Relaxed structures: WMoN2

In WMoN2, one N atom in 16 (site 4 of 4) was replaced by B, C or O. All runs used one cell of 32 atoms, in which the atoms and the lattice relaxed.

B substituting for N (site 4 of 4) in WMoN2 (P3m1), 1 in 16, relaxed in LDA:
{"group": "P3m1", "cell": {"a": 5.65, "c": 11.339}, "sites": [["B", "1a", 0, 0, 0.1272], ["Mo", "1b", "1/3", "2/3", 0.0016], ["Mo", "1b", "1/3", "2/3", 0.2478], ["Mo", "3d", 0.336, 0.168, 0.2496], ["Mo", "3d", 0.3364, 0.1682, 0.0018], ["N", "1a", 0, 0, 0.371], ["N", "1c", "2/3", "1/3", 0.63], ["N", "1c", "2/3", "1/3", 0.8651], ["N", "3d", 0.0042, 0.5021, 0.3724], ["N", "3d", 0.1666, 0.3333, 0.8701], ["N", "3d", 0.1667, 0.3334, 0.6311], ["N", "3d", 0.5012, 0.0023, 0.1282], ["W", "1b", "1/3", "2/3", 0.4985], ["W", "1b", "1/3", "2/3", 0.7513], ["W", "3d", 0.3332, 0.1666, 0.7509], ["W", "3d", 0.3336, 0.1668, 0.4984]]}

C substituting for N (site 4 of 4) in WMoN2 (P3m1), 1 in 16, relaxed in LDA:
{"group": "P3m1", "cell": {"a": 5.642, "c": 11.326}, "sites": [["C", "1a", 0, 0, 0.1284], ["Mo", "1b", "1/3", "2/3", 0.0018], ["Mo", "1b", "1/3", "2/3", 0.2481], ["Mo", "3d", 0.3307, 0.1653, 0.0029], ["Mo", "3d", 0.333, 0.1665, 0.2487], ["N", "1a", 0, 0, 0.3714], ["N", "1c", "2/3", "1/3", 0.6303], ["N", "1c", "2/3", "1/3", 0.8673], ["N", "3d", 0.0021, 0.501, 0.3716], ["N", "3d", 0.1667, 0.3333, 0.6309], ["N", "3d", 0.1667, 0.3334, 0.8697], ["N", "3d", 0.5005, 0.001, 0.1279], ["W", "1b", "1/3", "2/3", 0.498], ["W", "1b", "1/3", "2/3", 0.7512], ["W", "3d", 0.3334, 0.1667, 0.4983], ["W", "3d", 0.3334, 0.1667, 0.7512]]}

O substituting for N (site 4 of 4) in WMoN2 (P3m1), 1 in 16, relaxed in LDA:
{"group": "P3m1", "cell": {"a": 5.635, "c": 11.356}, "sites": [["Mo", "1b", "1/3", "2/3", 0.0016], ["Mo", "1b", "1/3", "2/3", 0.2488], ["Mo", "3d", 0.3392, 0.1696, 0.2507], ["Mo", "3d", 0.3419, 0.1709, 0.9986], ["N", "1a", 0, 0, 0.3699], ["N", "1c", "2/3", "1/3", 0.6302], ["N", "1c", "2/3", "1/3", 0.8715], ["N", "3d", 0.1666, 0.3331, 0.6306], ["N", "3d", 0.1667, 0.3334, 0.8695], ["N", "3d", 0.5003, 0.0006, 0.3738], ["N", "3d", 0.5005, 0.0009, 0.1286], ["O", "1a", 0, 0, 0.1254], ["W", "1b", "1/3", "2/3", 0.4991], ["W", "1b", "1/3", "2/3", 0.751], ["W", "3d", 0.3319, 0.1659, 0.4985], ["W", "3d", 0.3328, 0.1664, 0.7506]]}
